Computed properties of In4Co4BiSb3 (P-43m)

This crystal was modelled from InNiSb (F-43m) by replacing 25% of the Sb by Bi in an ordered pattern, then replacing Ni by Co.

How was it computed?
r2SCAN: meta-GGA DFT (our DFT code), gave the structure
HSE06: hybrid DFT (our DFT code), relaxed for itself
PBEsol: plane-wave DFT (our DFT code), relaxed for itself

Computing times, on virtual CPUs of a shared AMD EPYC server
Method | k-points | One run
r2SCAN (our DFT code) | 5×5×5 | 43 s on 1 CPU
PBEsol (our DFT code) | 5×5×5 | 27 s on 1 CPU
revTPSS (VASP) | 5×5×5 | not given
r2SCAN-L (VASP) | 5×5×5 | not given
HSE06 (our DFT code) | 5×5×5 | 64 s on 6 CPUs
PBEsol+DMFT (w2dynamics) | 6×6×6 | not given
One run is the wall time to compute the 12-atom cell from scratch, at fixed geometry with those k-points, plus any analysis of its bands, orbitals and charges, which differs between methods. DMFT's k-points and times are for primitive cells, which can have fewer atoms, and one run covers its bands and all the iterations of its loop.

The properties listed below are for a state with no moment on Co. HSE06 tends to make a metal's bands too wide and its moments too large, so a GGA is often nearer to measurement. The density of states is a broadened average over interpolated bands, and can be 20% or more from the value at the Fermi level itself.

Where are the atoms?
data_In4Co4BiSb3
_symmetry_space_group_name_H-M 'P-43m'
_symmetry_Int_Tables_number 215
_cell_length_a 6.192
_cell_length_b 6.192
_cell_length_c 6.192
_cell_angle_alpha 90
_cell_angle_beta 90
_cell_angle_gamma 90
loop_
_atom_site_label
_atom_site_fract_x
_atom_site_fract_y
_atom_site_fract_z
Co1 0.2565 0.2565 0.7435
In1 0.5 0.5 0.5
In2 0 0 0.5
Bi1 0 0 0
Sb1 0 0.5 0.5

What does the calculation predict?
Formation energy (eV/atom): r2SCAN gives 0.078, HSE06 gives 0.166, PBEsol gives −0.011
Volume per atom (Å³): r2SCAN gives 19.78, HSE06 gives 19.41, PBEsol gives 19.46
Bulk modulus (GPa): HSE06 gives 99, PBEsol gives 102
Density of states within 0.4 eV of E_F (states/eV per atom): r2SCAN gives 0.74, HSE06 gives 0.55, PBEsol gives 0.75
Highest phonon at Γ (cm⁻¹): r2SCAN gives 194, HSE06 gives 197, PBEsol gives 200

It has no band gap in r2SCAN, and the states at the Fermi level are mainly Co d. It has none in HSE06 either. The machine-learned potential MACE-MPA-0 disagrees on the bulk modulus, giving 72 GPa. Dynamical mean-field theory (PBEsol+DMFT in w2dynamics; U = 7.3 eV and J = 0.88 eV on Co d; a static U of 2 eV on Sb p) describes the paramagnet at 600 K. Such results depend on U and J, and some true Mott insulators stay metals. The paramagnet is a Fermi liquid. It has a mass enhancement of 1.3 and no large unscreened d moment.

What is known of its stability?
At 0 K, r2SCAN finds no imaginary vibration at the zone centre. In r2SCAN it is unstable against its elements.